Tetragonal Zr8LiPdAg2 from first principles

Zr8LiPdAg2 was built from Zr4PdAg (P4/mmm) by replacing 50% of the Pd by Li in an ordered pattern.

r2SCAN: meta-GGA DFT (our DFT code), gave the structure
HSE06: hybrid DFT (our DFT code), relaxed for itself
PBEsol: plane-wave DFT (our DFT code), relaxed for itself

Computing times, on virtual CPUs of a shared AMD EPYC server
Method | k-points | One run
r2SCAN (our DFT code) | 7×7×7 | 89 s on 1 CPU
PBEsol (our DFT code) | 7×7×7 | 56 s on 1 CPU
SCAN (VASP) | 7×7×7 | not given
HSE06 (our DFT code) | 7×7×7 | 40 s on 16 CPUs
One run is the wall time to compute the 12-atom cell from scratch, at fixed geometry with those k-points, plus any analysis of its bands, orbitals and charges, which differs between methods.

HSE06 tends to make a metal's bands too wide and its moments too large, so a GGA is often nearer to measurement. The density of states is a broadened average over interpolated bands, and can be 20% or more from the value at the Fermi level itself.

The crystal is tetragonal (I4/mmm). Its primitive cell in fractional coordinates:
a, b, c = 4.598, 4.598, 12.248 Å; α, β, γ = 100.82°, 100.82°, 90°
Zr 0.1659 0.1659 0.3318
Zr 0.668 0.668 0.3361
Zr 0.332 0.332 0.6639
Zr 0.8341 0.8341 0.6682
Zr 0.0781 0.5781 0.1561
Zr 0.5781 0.0781 0.1561
Zr 0.4219 0.9219 0.8439
Zr 0.9219 0.4219 0.8439
Li 0 0 0
Pd 0.5 0.5 0
Ag 0.25 0.75 0.5
Ag 0.75 0.25 0.5

Formation energy (eV/atom): r2SCAN gives −0.155, HSE06 gives −0.177, PBEsol gives −0.162
Volume per atom (Å³): r2SCAN gives 20.80, HSE06 gives 20.85, PBEsol gives 20.08
Bulk modulus (GPa): PBEsol gives 107
Density of states within 0.4 eV of E_F (states/eV per atom): r2SCAN gives 0.67, HSE06 gives 0.48, PBEsol gives 0.75
Shear modulus (GPa): PBEsol gives 38
Debye temperature from elasticity (K): PBEsol gives 280

It has no band gap in r2SCAN, and the states at the Fermi level are mainly Zr d. It has none in HSE06 either.

At 0 K, r2SCAN finds no imaginary vibration at the zone centre, though HSE06 finds a vibration that is very soft or unstable. Its r2SCAN energy of mixing from Zr4PdAg and Zr4LiAg in the P4/mmm structure is −10 meV/atom.